Relaxed structures: In4Se3S

In In4Se3S, one S atom in 4 was replaced by Cl or Br. All runs used one cell of 32 atoms, in which the atoms and the lattice relaxed.

Cl substituting for S in In4Se3S (P3m1), 1 in 4, spin-polarized, relaxed in PBE+D3(BJ) (VASP):
{"group": "P3m1", "cell": {"a": 8.051, "c": 16.448}, "sites": [["Cl", "1a", 0, 0, 0.1586], ["In", "1b", "1/3", "2/3", 0.0925], ["In", "1b", "1/3", "2/3", 0.9216], ["In", "1c", "2/3", "1/3", 0.4134], ["In", "1c", "2/3", "1/3", 0.5833], ["In", "3d", 0.1665, 0.333, 0.5831], ["In", "3d", 0.1665, 0.333, 0.4134], ["In", "3d", 0.3404, 0.1702, 0.9173], ["In", "3d", 0.356, 0.178, 0.0869], ["S", "3d", 0.5006, 0.0012, 0.16], ["Se", "1a", 0, 0, 0.8444], ["Se", "1b", "1/3", "2/3", 0.3349], ["Se", "1b", "1/3", "2/3", 0.6614], ["Se", "3d", 0.0053, 0.5027, 0.8391], ["Se", "3d", 0.3333, 0.1666, 0.662], ["Se", "3d", 0.3333, 0.1667, 0.3349]]}

Br substituting for S in In4Se3S (P3m1), 1 in 4, spin-polarized, relaxed in PBE+D3(BJ) (VASP):
{"group": "P3m1", "cell": {"a": 8.062, "c": 16.475}, "sites": [["Br", "1a", 0, 0, 0.1531], ["In", "1b", "1/3", "2/3", 0.0934], ["In", "1b", "1/3", "2/3", 0.9228], ["In", "1c", "2/3", "1/3", 0.414], ["In", "1c", "2/3", "1/3", 0.5836], ["In", "3d", 0.1666, 0.3332, 0.4143], ["In", "3d", 0.1667, 0.3333, 0.5838], ["In", "3d", 0.3347, 0.1673, 0.9159], ["In", "3d", 0.3799, 0.19, 0.0836], ["S", "3d", 0.0033, 0.5016, 0.1622], ["Se", "1a", 0, 0, 0.8393], ["Se", "1b", "1/3", "2/3", 0.3361], ["Se", "1b", "1/3", "2/3", 0.6621], ["Se", "3d", 0.0049, 0.5024, 0.8404], ["Se", "3d", 0.3332, 0.1666, 0.3361], ["Se", "3d", 0.3336, 0.1668, 0.6621]]}
